Relaxed structures: Mo2Al3

Hydrostatic pressure was applied to Mo2Al3. The atoms and the lattice relaxed at each pressure.

Mo2Al3 (I4/mmm), relaxed in LDA (Quantum ESPRESSO):
{"group": "I4/mmm", "cell": {"a": 3.285, "c": 13.689}, "sites": [["Al", "2a", 0, 0, 0], ["Al", "4e", 0, 0, 0.1959], ["Mo", "4e", 0, 0, 0.4072]]}

Mo2Al3 (I4/mmm), relaxed in LAK (VASP):
{"group": "I4/mmm", "cell": {"a": 3.368, "c": 13.807}, "sites": [["Al", "2a", 0, 0, 0], ["Al", "4e", 0, 0, 0.1963], ["Mo", "4e", 0, 0, 0.4081]]}

Mo2Al3 (I4/mmm), relaxed in TM (VASP):
{"group": "I4/mmm", "cell": {"a": 3.307, "c": 13.834}, "sites": [["Al", "2a", 0, 0, 0], ["Al", "4e", 0, 0, 0.1964], ["Mo", "4e", 0, 0, 0.4071]]}

Mo2Al3 (I4/mmm), relaxed in HSE06 (our DFT code):
{"group": "I4/mmm", "cell": {"a": 3.334, "c": 13.694}, "sites": [["Al", "2a", 0, 0, 0], ["Al", "4e", 0, 0, 0.1947], ["Mo", "4e", 0, 0, 0.4093]]}

Mo2Al3 (I4/mmm), at 1.5 GPa, relaxed in r2SCAN (VASP):
{"group": "I4/mmm", "cell": {"a": 3.313, "c": 13.762}, "sites": [["Al", "2a", 0, 0, 0], ["Al", "4e", 0, 0, 0.1962], ["Mo", "4e", 0, 0, 0.4074]]}

Mo2Al3 (I4/mmm), at 1.5 GPa, relaxed in PBEsol (VASP):
{"group": "I4/mmm", "cell": {"a": 3.297, "c": 13.782}, "sites": [["Al", "2a", 0, 0, 0], ["Al", "4e", 0, 0, 0.196], ["Mo", "4e", 0, 0, 0.4072]]}

Mo2Al3 (I4/mmm), at 1.5 GPa, relaxed in LDA (Quantum ESPRESSO):
{"group": "I4/mmm", "cell": {"a": 3.274, "c": 13.656}, "sites": [["Al", "2a", 0, 0, 0], ["Al", "4e", 0, 0, 0.1961], ["Mo", "4e", 0, 0, 0.407]]}

Mo2Al3 (I4/mmm), at 1.5 GPa, relaxed in HSE06 (our DFT code):
{"group": "I4/mmm", "cell": {"a": 3.323, "c": 13.655}, "sites": [["Al", "2a", 0, 0, 0], ["Al", "4e", 0, 0, 0.195], ["Mo", "4e", 0, 0, 0.4091]]}

Mo2Al3 (I4/mmm), at 3 GPa, relaxed in r2SCAN (VASP):
{"group": "I4/mmm", "cell": {"a": 3.302, "c": 13.732}, "sites": [["Al", "2a", 0, 0, 0], ["Al", "4e", 0, 0, 0.1964], ["Mo", "4e", 0, 0, 0.4072]]}

Mo2Al3 (I4/mmm), at 3 GPa, relaxed in PBEsol (VASP):
{"group": "I4/mmm", "cell": {"a": 3.286, "c": 13.748}, "sites": [["Al", "2a", 0, 0, 0], ["Al", "4e", 0, 0, 0.1962], ["Mo", "4e", 0, 0, 0.407]]}

Mo2Al3 (I4/mmm), at 3 GPa, relaxed in LDA (Quantum ESPRESSO):
{"group": "I4/mmm", "cell": {"a": 3.263, "c": 13.625}, "sites": [["Al", "2a", 0, 0, 0], ["Al", "4e", 0, 0, 0.1963], ["Mo", "4e", 0, 0, 0.4067]]}

Mo2Al3 (I4/mmm), at 3 GPa, relaxed in HSE06 (our DFT code):
{"group": "I4/mmm", "cell": {"a": 3.313, "c": 13.618}, "sites": [["Al", "2a", 0, 0, 0], ["Al", "4e", 0, 0, 0.1951], ["Mo", "4e", 0, 0, 0.4089]]}

Mo2Al3 (I4/mmm), at 4.5 GPa, relaxed in r2SCAN (VASP):
{"group": "I4/mmm", "cell": {"a": 3.291, "c": 13.703}, "sites": [["Al", "2a", 0, 0, 0], ["Al", "4e", 0, 0, 0.1966], ["Mo", "4e", 0, 0, 0.407]]}

Mo2Al3 (I4/mmm), at 4.5 GPa, relaxed in PBEsol (VASP):
{"group": "I4/mmm", "cell": {"a": 3.275, "c": 13.717}, "sites": [["Al", "2a", 0, 0, 0], ["Al", "4e", 0, 0, 0.1964], ["Mo", "4e", 0, 0, 0.4068]]}

Mo2Al3 (I4/mmm), at 4.5 GPa, relaxed in LDA (Quantum ESPRESSO):
{"group": "I4/mmm", "cell": {"a": 3.253, "c": 13.596}, "sites": [["Al", "2a", 0, 0, 0], ["Al", "4e", 0, 0, 0.1965], ["Mo", "4e", 0, 0, 0.4066]]}

Mo2Al3 (I4/mmm), at 4.5 GPa, relaxed in HSE06 (our DFT code):
{"group": "I4/mmm", "cell": {"a": 3.303, "c": 13.582}, "sites": [["Al", "2a", 0, 0, 0], ["Al", "4e", 0, 0, 0.1953], ["Mo", "4e", 0, 0, 0.4087]]}

Mo2Al3 (I4/mmm), at 6 GPa, relaxed in r2SCAN (VASP):
{"group": "I4/mmm", "cell": {"a": 3.28, "c": 13.675}, "sites": [["Al", "2a", 0, 0, 0], ["Al", "4e", 0, 0, 0.1967], ["Mo", "4e", 0, 0, 0.4068]]}

Mo2Al3 (I4/mmm), at 6 GPa, relaxed in PBEsol (VASP):
{"group": "I4/mmm", "cell": {"a": 3.265, "c": 13.688}, "sites": [["Al", "2a", 0, 0, 0], ["Al", "4e", 0, 0, 0.1965], ["Mo", "4e", 0, 0, 0.4066]]}

Mo2Al3 (I4/mmm), at 6 GPa, relaxed in LDA (Quantum ESPRESSO):
{"group": "I4/mmm", "cell": {"a": 3.243, "c": 13.568}, "sites": [["Al", "2a", 0, 0, 0], ["Al", "4e", 0, 0, 0.1966], ["Mo", "4e", 0, 0, 0.4064]]}

Mo2Al3 (I4/mmm), at 6 GPa, relaxed in LAK (VASP):
{"group": "I4/mmm", "cell": {"a": 3.319, "c": 13.681}, "sites": [["Al", "2a", 0, 0, 0], ["Al", "4e", 0, 0, 0.1969], ["Mo", "4e", 0, 0, 0.4072]]}

Mo2Al3 (I4/mmm), at 6 GPa, relaxed in TM (VASP):
{"group": "I4/mmm", "cell": {"a": 3.263, "c": 13.712}, "sites": [["Al", "2a", 0, 0, 0], ["Al", "4e", 0, 0, 0.1971], ["Mo", "4e", 0, 0, 0.4062]]}

Mo2Al3 (I4/mmm), at 6 GPa, relaxed in HSE06 (our DFT code):
{"group": "I4/mmm", "cell": {"a": 3.293, "c": 13.549}, "sites": [["Al", "2a", 0, 0, 0], ["Al", "4e", 0, 0, 0.1955], ["Mo", "4e", 0, 0, 0.4086]]}
